Relaxed structures: LaCuAuGe2

Superlattices of LaCuAuGe2 and LaCuAuGa2 were built with (001) interfaces. Each has n planes of Ge and then n of Ga, and n was varied. Each stands free: its atoms and lattice relaxed, so the two kinds of layer share one in-plane lattice. The two pure crystals are given unstrained, in the same structure.

LaCuAuGe2 (I-4m2), relaxed in vdW-DF3-opt2 (Quantum ESPRESSO):
{"group": "I-4m2", "cell": {"a": 4.304, "c": 10.471}, "sites": [["Au", "2d", 0, 0.5, 0.75], ["Cu", "2c", 0, 0.5, 0.25], ["Ge", "4e", 0, 0, 0.3811], ["La", "2a", 0, 0, 0]]}

LaCuAuGaGe (Imm2), 1 + 1 superlattice, relaxed in PBEsol (our DFT code):
{"group": "Imm2", "cell": {"a": 4.295, "b": 4.298, "c": 10.328}, "sites": [["Au", "2b", 0, 0.5, 0.2523], ["Cu", "2b", 0, 0.5, 0.748], ["Ga", "2a", 0, 0, 0.3786], ["Ge", "2a", 0, 0, 0.6193], ["La", "2a", 0, 0, 0.0019]]}

LaCuAuGaGe (Imm2), 1 + 1 superlattice, relaxed in vdW-DF3-opt2 (Quantum ESPRESSO):
{"group": "Imm2", "cell": {"a": 4.33, "b": 4.33, "c": 10.359}, "sites": [["Au", "2b", 0, 0.5, 0.2525], ["Cu", "2b", 0, 0.5, 0.7484], ["Ga", "2a", 0, 0, 0.3784], ["Ge", "2a", 0, 0, 0.6189], ["La", "2a", 0, 0, 0.0018]]}

LaCuAuGaGe (Imm2), 1 + 1 superlattice, relaxed in HSE06 (our DFT code):
{"group": "Imm2", "cell": {"a": 4.339, "b": 4.343, "c": 10.463}, "sites": [["Au", "2b", 0, 0.5, 0.2523], ["Cu", "2b", 0, 0.5, 0.7474], ["Ga", "2a", 0, 0, 0.3792], ["Ge", "2a", 0, 0, 0.6188], ["La", "2a", 0, 0, 0.0024]]}

LaCuAuGaGe (P-4m2), 2 + 2 superlattice, relaxed in PBEsol (our DFT code):
{"group": "P-4m2", "cell": {"a": 4.303, "c": 10.314}, "sites": [["Au", "2g", 0, 0.5, 0.2511], ["Cu", "2g", 0, 0.5, 0.7525], ["Ga", "2e", 0, 0, 0.3798], ["Ge", "2f", 0.5, 0.5, 0.1213], ["La", "1a", 0, 0, 0], ["La", "1c", 0.5, 0.5, 0.5]]}

LaCuAuGaGe (P-4m2), 2 + 2 superlattice, relaxed in HSE06 (our DFT code):
{"group": "P-4m2", "cell": {"a": 4.35, "c": 10.434}, "sites": [["Au", "2g", 0, 0.5, 0.2504], ["Cu", "2g", 0, 0.5, 0.7536], ["Ga", "2e", 0, 0, 0.3801], ["Ge", "2f", 0.5, 0.5, 0.1204], ["La", "1a", 0, 0, 0], ["La", "1c", 0.5, 0.5, 0.5]]}

LaCuAuGaGe (Imm2), 3 + 3 superlattice, relaxed in r2SCAN (our DFT code):
{"group": "Imm2", "cell": {"a": 4.356, "b": 4.356, "c": 31.029}, "sites": [["Au", "2b", 0, 0.5, 0.0832], ["Au", "2b", 0, 0.5, 0.416], ["Au", "2b", 0, 0.5, 0.7499], ["Cu", "2b", 0, 0.5, 0.2498], ["Cu", "2b", 0, 0.5, 0.5832], ["Cu", "2b", 0, 0.5, 0.9176], ["Ga", "2a", 0, 0, 0.2085], ["Ga", "2a", 0, 0, 0.7924], ["Ga", "2a", 0, 0, 0.8732], ["Ge", "2a", 0, 0, 0.1278], ["Ge", "2a", 0, 0, 0.4589], ["Ge", "2a", 0, 0, 0.54], ["La", "2a", 0, 0, 0.0004], ["La", "2a", 0, 0, 0.3334], ["La", "2a", 0, 0, 0.6658]]}

LaCuAuGaGe (Imm2), 3 + 3 superlattice, relaxed in PBEsol (our DFT code):
{"group": "Imm2", "cell": {"a": 4.311, "b": 4.312, "c": 30.833}, "sites": [["Au", "2b", 0, 0.5, 0.0839], ["Au", "2b", 0, 0.5, 0.4168], ["Au", "2b", 0, 0.5, 0.75], ["Cu", "2b", 0, 0.5, 0.2503], ["Cu", "2b", 0, 0.5, 0.5823], ["Cu", "2b", 0, 0.5, 0.9168], ["Ga", "2a", 0, 0, 0.1269], ["Ga", "2a", 0, 0, 0.2074], ["Ga", "2a", 0, 0, 0.7918], ["Ge", "2a", 0, 0, 0.46], ["Ge", "2a", 0, 0, 0.541], ["Ge", "2a", 0, 0, 0.8723], ["La", "2a", 0, 0, 0.334], ["La", "2a", 0, 0, 0.6667], ["La", "2a", 0, 0, 0.9998]]}

LaCuAuGaGe (Imm2), 3 + 3 superlattice, relaxed in HSE06 (our DFT code):
{"group": "Imm2", "cell": {"a": 4.362, "b": 4.363, "c": 31.143}, "sites": [["Au", "2b", 0, 0.5, 0.0836], ["Au", "2b", 0, 0.5, 0.4169], ["Au", "2b", 0, 0.5, 0.7502], ["Cu", "2b", 0, 0.5, 0.2503], ["Cu", "2b", 0, 0.5, 0.5819], ["Cu", "2b", 0, 0.5, 0.9171], ["Ga", "2a", 0, 0, 0.1269], ["Ga", "2a", 0, 0, 0.2075], ["Ga", "2a", 0, 0, 0.7918], ["Ge", "2a", 0, 0, 0.4603], ["Ge", "2a", 0, 0, 0.5408], ["Ge", "2a", 0, 0, 0.8721], ["La", "2a", 0, 0, 0.3348], ["La", "2a", 0, 0, 0.6665], ["La", "2a", 0, 0, 0.9994]]}

LaCuAuGa2 (I-4m2), relaxed in vdW-DF3-opt2 (Quantum ESPRESSO):
{"group": "I-4m2", "cell": {"a": 4.41, "c": 10.054}, "sites": [["Au", "2d", 0, 0.5, 0.75], ["Cu", "2c", 0, 0.5, 0.25], ["Ga", "4e", 0, 0, 0.3771], ["La", "2a", 0, 0, 0]]}

LaCuAuGa2 (I-4m2), relaxed in HSE06 (our DFT code):
{"group": "I-4m2", "cell": {"a": 4.441, "c": 10.132}, "sites": [["Au", "2d", 0, 0.5, 0.75], ["Cu", "2c", 0, 0.5, 0.25], ["Ga", "4e", 0, 0, 0.3766], ["La", "2a", 0, 0, 0]]}
